Relaxed structures: SnSSe

The amount of As in SnSSe was varied, by putting it in place of one Se atom (site 3 of 3) in cells of 24 and 12 atoms. In each cell the atoms and the lattice relaxed.

SnSSe (Cm), relaxed in PBE (VASP):
{"group": "Cm", "cell": {"a": 13.098, "b": 7.638, "c": 7.632, "beta": 124.28}, "sites": [["S", "2a", 0.1155, 0.5, 0.8505], ["S", "2a", 0.1319, 0, 0.3973], ["S", "4b", 0.3802, 0.2369, 0.3809], ["Se", "2a", 0.1205, 0, 0.8764], ["Se", "2a", 0.1268, 0.5, 0.3689], ["Se", "4b", 0.375, 0.2542, 0.8751], ["Sn", "2a", 0.3748, 0, 0.1284], ["Sn", "2a", 0.3749, 0, 0.6222], ["Sn", "4b", 0.1225, 0.2515, 0.6221]]}

As substituting for Se (site 3 of 3) in SnSSe (Cm), 12.5% As, spin-polarized, relaxed in PBE (VASP):
24
Lattice="-0.0126 -7.5225 0.0257 6.7235 3.7724 -0.0378 4.4316 -0.034 12.4342" pbc="T T T"
Sn 4.492 0.031 0.771
Se 6.686 -3.816 2.219
S 3.417 -5.707 2.349
S 6.563 0.008 2.321
S 3.424 -1.788 2.365
Sn 2.258 0.015 3.809
Sn 5.575 -1.888 3.851
Sn 5.573 1.862 3.855
S 4.551 -3.798 5.376
As 7.799 -1.823 5.432
Se 7.829 1.784 5.401
Se 4.437 0.015 5.493
Sn 6.644 -3.736 7.041
Se 8.903 -0.049 8.467
S 5.615 -5.564 8.574
S 8.76 -3.794 8.604
S 5.58 -1.962 8.636
Sn 4.441 -3.789 10.098
Sn 7.763 -1.924 10.103
Sn 7.776 1.868 10.071
Se 10.028 -1.952 11.64
S 6.816 -0.018 11.604
Se 10.028 1.917 11.618
Se 6.631 -3.792 11.726

As substituting for Se (site 3 of 3) in SnSSe (Cm), 25% As, relaxed in PBE (VASP):
12
Lattice="-2.2066 -3.6035 -6.0534 -2.2295 3.8306 -6.1863 4.6314 0.094 -6.1891" pbc="T T T"
Se 0.136 0.203 -16.248
Se 1.276 -1.75 -13.064
S -2.028 0.209 -13.095
As 1.256 2.187 -13.059
Sn 0.087 0.227 -11.505
S 2.203 0.121 -9.995
S -0.967 -1.584 -9.914
S -0.975 1.995 -9.947
Sn 1.213 1.974 -8.514
Sn 1.206 -1.702 -8.421
Sn -2.114 0.205 -8.429
Se 0.074 0.162 -6.81
